Relaxed structures: Cs2AgBiCl6

Films of Cs2AgBiCl6 with (100) faces were cut to different thicknesses. Each has the bulk's composition, and bare surfaces. Indices refer to the conventional cell of the ordered crystal (I4/m). On the cubic axes of the simpler crystal in which Ag and Bi aren't told apart, (100) is of the type {110}. The in-plane lattice was held at the bulk's, and all atoms relaxed.

The (100) surface of Cs2AgBiCl6 (I4/m), 3.8 Å film, relaxed in PBEsol:
10
Lattice="10.7127 0 0 0 7.5331 0 0 0 16.5214" pbc="T T F"
Cl 5.356 1.792 6.958
Cl 0 6.096 7.056
Cs 2.921 0 8.261
Cs 7.792 0 8.261
Bi 0 3.767 8.261
Cl 2.592 3.767 8.261
Ag 5.356 3.767 8.261
Cl 8.121 3.767 8.261
Cl 0 1.437 9.465
Cl 5.356 5.741 9.564

The (100) surface of Cs2AgBiCl6 (I4/m), 7.5 Å film, relaxed in PBEsol:
20
Lattice="10.7127 0 0 0 7.5331 0 0 0 20.288" pbc="T T F"
Cl 0 5.784 6.518
Cl 5.356 1.083 6.628
Bi 0 3.714 8.082
Cs 2.755 7.148 8.142
Cs 7.957 7.148 8.142
Cl 2.669 3.612 8.386
Cl 8.043 3.612 8.386
Ag 5.356 2.326 8.606
Cl 0 1.17 9.32
Cl 0 5.192 10.114
Cl 5.356 6.108 10.174
Cl 5.356 2.596 10.968
Ag 0 1.441 11.682
Cl 2.687 0.155 11.902
Cl 8.026 0.155 11.902
Cs 2.601 4.151 12.146
Cs 8.112 4.151 12.146
Bi 5.356 0.053 12.206
Cl 0 2.683 13.66
Cl 5.356 5.516 13.77

The (100) surface of Cs2AgBiCl6 (I4/m), 11.3 Å film, relaxed in PBEsol:
30
Lattice="10.7127 0 0 0 7.5331 0 0 0 24.0546" pbc="T T F"
Cl 5.356 1.94 6.794
Cl 0 6.337 6.939
Cs 2.846 0.367 8.341
Cs 7.866 0.367 8.341
Ag 5.356 3.815 8.334
Bi 0 4.121 8.27
Cl 2.658 4.097 8.432
Cl 8.055 4.097 8.432
Cl 5.356 5.955 9.788
Cl 0 1.833 9.953
Cl 0 5.446 10.43
Cl 5.356 2.2 10.522
Ag 0 0 12.027
Cl 2.638 0 12.027
Bi 5.356 0 12.027
Cl 8.075 0 12.027
Cs 2.646 3.767 12.027
Cs 8.067 3.767 12.027
Cl 5.356 5.333 13.533
Cl 0 2.087 13.625
Cl 0 5.7 14.102
Cl 5.356 1.578 14.267
Cl 2.658 3.436 15.622
Cl 8.055 3.436 15.622
Ag 5.356 3.718 15.721
Cs 2.846 7.166 15.714
Cs 7.866 7.166 15.714
Bi 0 3.412 15.785
Cl 0 1.196 17.115
Cl 5.356 5.593 17.26

The (100) surface of Cs2AgBiCl6 (I4/m), 15.1 Å film, relaxed in PBEsol:
40
Lattice="10.7127 0 0 0 7.5331 0 0 0 27.8211" pbc="T T F"
Cl 5.356 1.804 6.823
Cl 0 6.328 6.913
Bi 0 4.119 8.251
Cs 2.862 0.237 8.39
Cs 7.851 0.237 8.39
Ag 5.356 3.673 8.356
Cl 2.661 4.048 8.413
Cl 8.051 4.048 8.413
Cl 0 1.793 9.871
Cl 5.356 5.716 9.917
Cl 0 5.446 10.408
Cl 5.356 1.994 10.524
Ag 0 0.182 11.935
Cs 2.712 3.762 12.01
Cs 8 3.762 12.01
Cl 2.655 7.499 12.045
Cl 8.058 7.499 12.045
Bi 5.356 7.402 12.105
Cl 0 2.225 13.631
Cl 5.356 5.294 13.84
Cl 0 6.006 13.982
Cl 5.356 1.542 14.19
Bi 0 3.898 15.716
Cs 2.644 0.005 15.811
Cs 8.069 0.005 15.811
Cl 2.702 3.801 15.776
Cl 8.011 3.801 15.776
Ag 5.356 3.585 15.886
Cl 0 1.773 17.297
Cl 5.356 5.854 17.413
Cl 0 5.583 17.904
Cl 5.356 1.974 17.95
Cs 2.494 3.53 19.431
Cs 8.218 3.53 19.431
Cl 2.695 7.252 19.408
Cl 8.018 7.252 19.408
Ag 0 0.093 19.465
Bi 5.356 7.18 19.57
Cl 5.356 4.972 20.908
Cl 0 1.962 20.998
